Na2Li2Cl3Br (P4/mmm)

This crystal was built from Li4Cl3Br (Pm-3m) by replacing 50% of the Li by Na in an ordered pattern.

How was it computed?
Structure relaxed by r2SCAN in our DFT code. Also run on that structure: the hybrid HSE06 (VASP). Relaxed separately: PBEsol (Quantum ESPRESSO).

Computing times, on virtual CPUs of a shared AMD EPYC server
Method | k-points | One run
r2SCAN (our DFT code) | 5×5×5 | 19 s on 1 CPU
PBEsol (Quantum ESPRESSO) | 5×5×5 | not given
r2SCAN+D3(BJ) (our DFT code) | 5×5×5 | 11 s on 1 CPU
HSE06 (VASP) | 3×3×3 | not given
DD-RSH-CAM (VASP) | 3×3×3 | not given
HSE06+BSE (VASP) | 5×5×5 | not given
One run is the wall time to compute the 8-atom cell from scratch, at fixed geometry with those k-points, plus any analysis of its bands, orbitals and charges, which differs between methods. One run of DD-RSH-CAM (VASP) leaves out the run for its permittivity. The time of a method with +BSE in its name includes its semilocal bands and screening, but not the run whose gap it borrows.

A machine-learned potential finds that this structure, once disturbed, distorts and gains at least 10 meV per atom. The formation energy's elemental references include the Br2 molecule.

Where are the atoms?
data_Na2Li2Cl3Br
_symmetry_space_group_name_H-M 'P4/mmm'
_symmetry_Int_Tables_number 123
_cell_length_a 5.456
_cell_length_b 5.456
_cell_length_c 5.558
_cell_angle_alpha 90
_cell_angle_beta 90
_cell_angle_gamma 90
loop_
_atom_site_label
_atom_site_fract_x
_atom_site_fract_y
_atom_site_fract_z
Na1 0 0 0
Na2 0.5 0.5 0
Li1 0 0.5 0.5
Cl1 0 0 0.5
Cl2 0 0.5 0
Br1 0.5 0.5 0.5

What is known of its stability?
At 0 K, r2SCAN finds it unstable, with imaginary vibration at the zone centre (down to 111i cm⁻¹).

What does the calculation predict?
Band gap (eV): r2SCAN gives 6.05, HSE06 gives 6.56, PBEsol gives 5.10
Formation energy (eV/atom): r2SCAN gives −1.993, PBEsol gives −1.780
Volume per atom (Å³): r2SCAN gives 20.68, PBEsol gives 20.39
Bulk modulus (GPa): PBEsol gives 28

In r2SCAN the gap is direct; the valence edge is mainly Cl p and Br p; the conduction edge is mainly Li s, Na s and Cl s. The hybrid DD-RSH-CAM in the program VASP disagrees on the band gap, giving 8.51 eV. Excitons were added by the Bethe-Salpeter equation (HSE06+BSE, in VASP), on PBEsol bands moved rigidly to the gap of HSE06. In tests, such excitons' binding energies lay up to 35% above those of published calculations. The ions are held still. In a polar crystal their screening weakens the real binding, at times severalfold if it is well under 1 eV. The equation's k-mesh and limited bands can put its refractive index 5% off, or 10% near the absorption edge. HSE06's gap is often 1 to 3 eV too narrow in a wide-gap crystal, and about 1 eV in a thin film, which puts the excitons too low by as much, and an index up to 15% too high. In HSE06+BSE, the lowest direct exciton's binding energy is 0.76 eV, the lowest bright exciton's energy is 5.80 eV and the mean refractive index at 589 nm is 1.84. The binding energy counts from the smallest direct gap, and that exciton is bright.